Crystal record: Sc6TeS4 (C2/m)

This crystal was derived from Sc6S5 (C2/m) by replacing 20% of the S by Te in an ordered pattern.

The geometry is from r2SCAN (500 eV cutoff) under symmetry constraints. Values from PBEsol and the machine-learned potential PET-OMat-S follow a separate relaxation.

Computing times, on virtual CPUs of a shared AMD EPYC server
Method | k-points | One run
r2SCAN | 6×6×5 | 63 s on 1 CPU
PBEsol | 6×6×5 | 49 s on 1 CPU
r2SCAN+SOC | 6×6×5 | 76 s on 2 CPUs
PET-OMat-S | n/a | under 1 s on 1 CPU
One run is the wall time to compute the 11-atom cell from scratch, at fixed geometry with those k-points, plus any analysis of its bands, orbitals and charges, which differs between methods.

The formation energy's elemental references include the S8 molecule. The density of states is a broadened average over interpolated bands, and can be 20% or more from the value at the Fermi level itself.

data_Sc6TeS4
_symmetry_space_group_name_H-M 'C2/m'
_symmetry_Int_Tables_number 12
_cell_length_a 6.313
_cell_length_b 11.546
_cell_length_c 6.357
_cell_angle_alpha 90
_cell_angle_beta 108.77
_cell_angle_gamma 90
loop_
_atom_site_label
_atom_site_fract_x
_atom_site_fract_y
_atom_site_fract_z
Te1 0 0 0
S1 0 0.3366 0
S2 0 0.1554 0.5
Sc1 0.7094 0 0.2868
Sc2 0.2564 0.1866 0.2611

Formation energy (eV/atom): r2SCAN gives −1.766, PBEsol gives −1.662, PET-OMat-S gives −1.530
Volume per atom (Å³): r2SCAN gives 19.94, PBEsol gives 19.26, PET-OMat-S gives 20.13
Bulk modulus (GPa): r2SCAN gives 88, PBEsol gives 90, PET-OMat-S gives 79
Density of states within 0.4 eV of E_F (states/eV per atom): r2SCAN gives 0.57, PBEsol gives 0.57
Shear modulus (GPa): r2SCAN gives 51, PBEsol gives 48, PET-OMat-S gives 41
Debye temperature from elasticity (K): r2SCAN gives 438, PBEsol gives 423, PET-OMat-S gives 394

It has no band gap in r2SCAN, and the states at the Fermi level are mainly Sc d.

At 0 K, PBEsol finds no imaginary vibration at the zone centre.